Tetragonal BaSrMo2O8 from first principles

BaSrMo2O8 was built from BaMoO4 (I41/a) by replacing 50% of the Ba by Sr in an ordered pattern.

VASP relaxed the cell in PBEsol, with PBE PAW potentials (O, Sr_sv, Mo_sv, Ba_sv_GW), a 520 eV cutoff, Gaussian smearing of 0.02 eV. That geometry also served for the hybrid HSE06@PBE (GPAW).

Computing times, on virtual CPUs of a shared Intel Xeon server
Method | k-points | One run
PBEsol (VASP) | 5×5×5 | not given
LAK (VASP) | 5×5×5 | not given
HSE06@PBE (GPAW) | 3×3×3 | 5.2 min on 4 CPUs
One run is the wall time to compute the 12-atom cell from scratch, at fixed geometry with those k-points, plus any analysis of its bands, orbitals and charges, which differs between methods.

The thermal expansion is from quasi-harmonic theory to first order, for the perfect crystal. Against 85 measured crystals, PBEsol's mean coefficient was typically 8% off in insulators and 12% in metals, mostly too low, and one time in ten a quarter off or more. The phonons were computed in supercells, with k-meshes of their own. The learned potential's expansion is only a rough guide: typically 10% off PBEsol's, and at times a third or more.

The crystal is tetragonal (I-4). Its primitive cell in POSCAR format:
BaSrMo2O8
1.0
0 -5.4888 0
-5.4888 0 0
2.7444 -2.7444 -6.1263
O Mo Sr Ba
8 2 1 1
Direct
0.5448 0.0691 0.6637
0.1529 0.2201 0.1576
0.6894 0.9376 0.1576
0.7915 0.5947 0.6637
0.9376 0.1529 0.8424
0.0691 0.7915 0.3363
0.2201 0.6894 0.8424
0.5947 0.5448 0.3363
0 0 0
0.75 0.75 0.5
0.5 0.5 0
0.25 0.25 0.5

At 0 K, PBEsol finds no imaginary vibration at the zone centre. Its PBEsol energy of mixing from BaMoO4 and SrMoO4 in the I41/a structure is +8 meV/atom.

Property | Method and value
Band gap (eV) | PBEsol gives 3.83, HSE06@PBE gives 5.68
Formation energy (eV/atom) | PBEsol gives −2.632
Volume per atom (Å³) | PBEsol gives 15.38
Mean linear thermal expansion coefficient at 300 K (10⁻⁶/K) | PBEsol gives 13.0

In PBEsol the gap is direct; the valence edge is mainly O p; the conduction edge is mainly Mo d.

The measured lattice constant a is 5.48 Å (Ghosh et al., 2015; one of 2 reports; on samples of about this composition whose sites are disordered), while PBEsol gives 5.489 Å for the parent's cell size. The measured lattice constant c is 12.41 Å (Ghosh et al., 2015; one of 2 reports; on samples of about this composition whose sites are disordered), while PBEsol gives 12.253 Å for the parent's cell size. The measured band gap is 4.71 eV (Vidya et al., 2016; on samples of about this composition whose sites are disordered), while HSE06@PBE gives 5.68 eV. The measured static permittivity is 10.58 at 295 K (Vidya et al., 2016; on samples of about this composition whose sites are disordered), while PBEsol gives 10.1.